Tetragonal CsBiNb2O7 from first principles

CsBiNb2O7 was derived from CsLaNb2O7 (P4/mmm) by replacing La by Bi.

We optimised the atoms and lattice with plane-wave PBEsol in VASP, keeping the symmetry. We then ran the hybrid HSE06@PBE (GPAW) on the result. For comparison we relaxed it with the machine-learned potential MACE-MPA-0.

Computing times, on virtual CPUs of a shared server
Method | k-points | One run
PBEsol (VASP) | 8×8×3 | not given
HSE06@PBE (GPAW) | 4×4×2 | 4.5 min on 4 CPUs
MACE-MPA-0 | n/a | under 1 s on 1 CPU
One run is the wall time to compute the 11-atom cell from scratch, at fixed geometry with those k-points, plus any analysis of its bands, orbitals and charges, which differs between methods.

A machine-learned potential finds that this structure, once disturbed, distorts and gains at least 88 meV per atom. Spin-orbit coupling is left out of the properties listed below, though the crystal holds Bi. In PBEsol, the valence edge lies off the points of symmetry and was only roughly located, which at times puts the hole mass 10% or more off.

The crystal is tetragonal (P4/mmm). Its primitive cell in extended XYZ format, in Å:
11
Lattice="0 3.8734 0 0 0 3.8734 11.2851 0 0" pbc="T T T"
O 7.254 1.937 1.937
O 1.835 0 1.937
O 1.835 1.937 0
O 9.45 0 1.937
O 9.45 1.937 0
O 4.032 1.937 1.937
O 0 1.937 1.937
Nb 2.252 1.937 1.937
Nb 9.033 1.937 1.937
Cs 5.643 0 0
Bi 0 0 0

Property | Method and value
Band gap (eV) | PBEsol gives 1.56, HSE06@PBE gives 3.48
Formation energy (eV/atom) | PBEsol gives −2.335, MACE-MPA-0 gives −2.317
Volume per atom (Å³) | PBEsol gives 15.39, MACE-MPA-0 gives 16.32
Bulk modulus (GPa) | MACE-MPA-0 gives 76
Harmonic-mean electron mass (m_e) | PBEsol gives 0.524
Harmonic-mean hole mass (m_e) | PBEsol gives 1.08

In PBEsol the gap is indirect; the valence edge is mainly O p; the conduction edge is mainly Nb d.

At 0 K, MACE-MPA-0 finds it unstable, with imaginary vibration at the zone centre (down to 202i cm⁻¹).